Relaxed structures: SnSiGe2

Films of SnSiGe2 with (110) faces were cut to different thicknesses. Hydrogen caps every broken bond. The in-plane lattice was held at the bulk's, and all atoms relaxed.

The (110) surface of SnSiGe2 (I-42d), 4.2 Å film, hydrogen-capped, relaxed in PBE (GPAW):
16
Lattice="7.1953 -0.0014 0 -2.3444 6.8026 0 0 0 18.0095" pbc="T T F"
H 1.666 4.11 6.512
H 3.017 0.174 6.701
H 6.481 0.354 6.809
H 5.667 3.893 6.785
Ge 2.291 0.796 7.941
Sn 2.422 3.425 7.913
Ge 4.905 4.333 8.082
Si -2.307 6.76 8.052
Ge 6.077 0.931 9.928
Si -1.135 3.358 9.958
Sn 3.594 0.024 10.096
Ge 1.119 4.197 10.068
H 6.839 0.492 11.224
H 5.309 3.755 11.2
H 1.845 3.575 11.308
H 2.838 0.709 11.497

The (110) surface of SnSiGe2 (I-42d), 6.3 Å film, hydrogen-capped, relaxed in PBE (GPAW):
20
Lattice="7.1953 -0.0014 0 -2.3444 6.8026 0 0 0 20.0963" pbc="T T F"
H 2.972 0.163 6.629
H 1.689 4.152 6.551
H 6.441 0.331 6.816
H 5.706 3.905 6.834
Ge 2.275 0.784 7.888
Sn 2.444 3.413 7.929
Ge 4.932 4.341 8.127
Si -2.327 6.773 8.06
Sn 3.584 0.009 10.048
Ge 6.071 0.935 9.965
Si -1.139 3.378 10.048
Ge 1.174 4.159 10.131
Si 2.459 3.394 12.036
Ge 4.778 4.125 11.969
Ge 2.425 0.994 12.209
Sn 4.845 6.779 12.167
H 5.443 3.535 13.263
H 1.866 4.006 13.28
H 6.246 0.45 13.545
H 3.239 0.538 13.468

The (110) surface of SnSiGe2 (I-42d), 8.3 Å film, hydrogen-capped, relaxed in PBE (GPAW):
24
Lattice="7.1953 -0.0014 0 -2.3444 6.8026 0 0 0 22.1832" pbc="T T F"
H 2.992 0.167 6.628
H 1.661 4.153 6.594
H 6.454 0.336 6.78
H 5.698 3.893 6.84
Ge 2.28 0.778 7.884
Sn 2.443 3.407 7.953
Si -2.326 6.781 8.032
Ge 4.925 4.352 8.128
Ge 6.066 0.954 9.932
Sn 1.246 6.8 10.05
Si -1.157 3.392 10.061
Ge 1.176 4.135 10.173
Ge 4.773 4.134 12.011
Si 2.441 3.391 12.122
Sn 4.843 6.799 12.133
Ge 2.468 0.954 12.252
Ge 1.327 4.353 14.055
Sn -1.154 3.407 14.23
Si 1.272 6.781 14.151
Ge 5.878 0.777 14.299
H 2.1 3.894 15.344
H 2.856 0.337 15.403
H 6.59 0.166 15.555
H 5.258 4.152 15.59
